RbLiClBr (R3m)

RbLiClBr was derived from CsLiClBr (R3m; itself made from LiCl by substitution) by replacing Cs by Rb.

The geometry is from PBE (GPAW, 550 eV cutoff) under symmetry constraints. Single-point runs followed with the hybrid HSE06@PBE (GPAW) and LDA (VASP). Values from the machine-learned potential PET-OMAD-S follow a separate relaxation.

Computing times, on virtual CPUs of a shared server
Method | k-points | One run
PBE (GPAW) | 8×8×8 | 2.3 min on 2 CPUs
LDA (VASP) | 8×8×8 | not given
HSE06@PBE (GPAW) | 5×5×5 | 3.5 min on 2 CPUs
PET-OMAD-S | n/a | under 1 s on 1 CPU
One run is the wall time to compute the 4-atom cell from scratch, at fixed geometry with those k-points, plus any analysis of its bands, orbitals and charges, which differs between methods.

A machine-learned potential finds that this structure, once disturbed, distorts and gains at least 63 meV per atom. The formation energy's elemental references include the Br2 molecule.

Trigonal, R3m (No. 160, hexagonal axes), with a = 4.237 Å, c = 21.956 Å
Li 3a (0, 0, 0.0013)
Cl 3a (0, 0, 0.7333)
Br 3a (0, 0, 0.2697)
Rb 3a (0, 0, 0.4957)

Rb has 3 Br at 3.40 and 3 Cl at 3.23 Å; Li has 3 Br at 2.83 and 3 Cl at 2.84 Å.

Band gap (eV): PBE gives 4.32, HSE06@PBE gives 5.41, LDA gives 3.96
Formation energy (eV/atom): PBE gives −1.738, PET-OMAD-S gives −1.755
Volume per atom (Å³): PBE gives 28.45, PET-OMAD-S gives 26.59
Harmonic-mean electron mass (m_e): LDA gives 0.388

In PBE the gap is direct; the valence edge is mainly Br p; the conduction edge is mainly Rb s, Br s and Cl s.

At 0 K, PET-OMAD-S finds it unstable against strain.